Relaxed structures: NiAl2

Biaxial strain was applied to NiAl2 in the (001) plane. Positive strain is tensile. Indices refer to the conventional cell of the ordered crystal (Immm). On the tetragonal axes of the simpler crystal in which Al and Ni aren't told apart, (001) is of the type {001}. The atoms and the rest of the lattice relaxed, so that the only stress is the imposed one.

NiAl2 (Immm), relaxed in RPBE (GPAW):
{"group": "Immm", "cell": {"a": 3.198, "b": 3.226, "c": 8.044}, "sites": [["Al", "4i", 0, 0, 0.3413], ["Ni", "2a", 0, 0, 0]]}

NiAl2 (Immm), relaxed in r2SCAN (VASP):
{"group": "Immm", "cell": {"a": 3.045, "b": 3.174, "c": 8.097}, "sites": [["Al", "4i", 0, 0, 0.3435], ["Ni", "2a", 0, 0, 0]]}

NiAl2 (Immm), -0.8% biaxial strain in the (001) plane, relaxed in PBE (VASP):
{"group": "Immm", "cell": {"a": 3.134, "b": 3.185, "c": 8.066}, "sites": [["Al", "4i", 0, 0, 0.3424], ["Ni", "2a", 0, 0, 0]]}

NiAl2 (Immm), -0.8% biaxial strain in the (001) plane, relaxed in RPBE (GPAW):
{"group": "Immm", "cell": {"a": 3.177, "b": 3.196, "c": 8.111}, "sites": [["Al", "4i", 0, 0, 0.3422], ["Ni", "2a", 0, 0, 0]]}

NiAl2 (Immm), -0.8% biaxial strain in the (001) plane, relaxed in r2SCAN (VASP):
{"group": "Immm", "cell": {"a": 3.021, "b": 3.148, "c": 8.176}, "sites": [["Al", "4i", 0, 0, 0.3442], ["Ni", "2a", 0, 0, 0]]}

NiAl2 (Immm), -0.8% biaxial strain in the (001) plane, relaxed in PBEsol (SIESTA):
{"group": "Immm", "cell": {"a": 3.08, "b": 3.174, "c": 8.053}, "sites": [["Al", "4i", 0, 0, 0.3428], ["Ni", "2a", 0, 0, 0]]}

NiAl2 (Immm), -1.6% biaxial strain in the (001) plane, relaxed in PBE (VASP):
{"group": "Immm", "cell": {"a": 3.108, "b": 3.159, "c": 8.164}, "sites": [["Al", "4i", 0, 0, 0.3435], ["Ni", "2a", 0, 0, 0]]}

NiAl2 (Immm), -1.6% biaxial strain in the (001) plane, relaxed in RPBE (GPAW):
{"group": "Immm", "cell": {"a": 3.151, "b": 3.17, "c": 8.198}, "sites": [["Al", "4i", 0, 0, 0.3431], ["Ni", "2a", 0, 0, 0]]}

NiAl2 (Immm), -1.6% biaxial strain in the (001) plane, relaxed in r2SCAN (VASP):
{"group": "Immm", "cell": {"a": 2.996, "b": 3.123, "c": 8.278}, "sites": [["Al", "4i", 0, 0, 0.345], ["Ni", "2a", 0, 0, 0]]}

NiAl2 (Immm), -1.6% biaxial strain in the (001) plane, relaxed in PBEsol (SIESTA):
{"group": "Immm", "cell": {"a": 3.055, "b": 3.149, "c": 8.145}, "sites": [["Al", "4i", 0, 0, 0.3437], ["Ni", "2a", 0, 0, 0]]}

NiAl2 (Immm), -2.4% biaxial strain in the (001) plane, relaxed in PBE (VASP):
{"group": "Immm", "cell": {"a": 3.083, "b": 3.133, "c": 8.253}, "sites": [["Al", "4i", 0, 0, 0.3443], ["Ni", "2a", 0, 0, 0]]}

NiAl2 (Immm), -2.4% biaxial strain in the (001) plane, relaxed in RPBE (GPAW):
{"group": "Immm", "cell": {"a": 3.126, "b": 3.144, "c": 8.293}, "sites": [["Al", "4i", 0, 0, 0.344], ["Ni", "2a", 0, 0, 0]]}

NiAl2 (Immm), -2.4% biaxial strain in the (001) plane, relaxed in r2SCAN (VASP):
{"group": "Immm", "cell": {"a": 2.972, "b": 3.097, "c": 8.401}, "sites": [["Al", "4i", 0, 0, 0.346], ["Ni", "2a", 0, 0, 0]]}

NiAl2 (Immm), -2.4% biaxial strain in the (001) plane, relaxed in PBEsol (SIESTA):
{"group": "Immm", "cell": {"a": 3.03, "b": 3.123, "c": 8.249}, "sites": [["Al", "4i", 0, 0, 0.3446], ["Ni", "2a", 0, 0, 0]]}

NiAl2 (Immm), -2.4% biaxial strain in the (001) plane, other dimensions held, relaxed in PBE (VASP):
{"group": "Immm", "cell": {"a": 3.083, "b": 3.133, "c": 7.996}, "sites": [["Al", "4i", 0, 0, 0.3425], ["Ni", "2a", 0, 0, 0]]}

NiAl2 (Immm), -2.4% biaxial strain in the (001) plane, other dimensions held, relaxed in RPBE (GPAW):
{"group": "Immm", "cell": {"a": 3.126, "b": 3.144, "c": 8.045}, "sites": [["Al", "4i", 0, 0, 0.3422], ["Ni", "2a", 0, 0, 0]]}

NiAl2 (Immm), -2.4% biaxial strain in the (001) plane, other dimensions held, relaxed in r2SCAN (VASP):
{"group": "Immm", "cell": {"a": 2.972, "b": 3.097, "c": 8.097}, "sites": [["Al", "4i", 0, 0, 0.344], ["Ni", "2a", 0, 0, 0]]}

NiAl2 (Immm), -2.4% biaxial strain in the (001) plane, other dimensions held, relaxed in PBEsol (SIESTA):
{"group": "Immm", "cell": {"a": 3.03, "b": 3.123, "c": 7.975}, "sites": [["Al", "4i", 0, 0, 0.3427], ["Ni", "2a", 0, 0, 0]]}
